Relaxed structures: In2Te5

Sheets with different numbers of (001) layers were taken from layered In2Te5, stacked as in the bulk. Each sheet stands free in vacuum, and its atoms and in-plane lattice relaxed.

A sheet of In2Te5 (Cmc21), 1 layer, relaxed in PBE+D3(BJ) (VASP):
7
Lattice="8.4478 0.0064 0 -1.1039 4.1688 0 0 0 17.1765" pbc="T T F"
Te 4.746 3.469 6.462
Te 1.069 2.496 6.8
In 7.253 4.133 7.406
Te 4.813 1.257 8.546
In 1.269 2.549 9.687
Te 0.108 0.011 10.292
Te 3.776 3.213 10.63

A sheet of In2Te5 (Cmc21), 2 layers, relaxed in PBE+D3(BJ) (VASP):
14
Lattice="8.4313 0.0018 0 -1.104 4.1693 0 0 0 23.835" pbc="T T F"
Te 4.723 3.464 6.434
Te 1.073 2.497 6.8
In 7.228 4.127 7.367
Te 4.812 1.256 8.542
In 1.265 2.548 9.687
Te 0.094 0.007 10.259
Te 3.779 3.214 10.625
Te 2.626 0.678 13.17
Te 6.262 1.64 13.442
In 0.09 0.006 14.058
Te 2.536 2.885 15.253
In 6.067 1.589 16.335
Te 7.22 4.125 16.95
Te 3.578 0.93 17.336
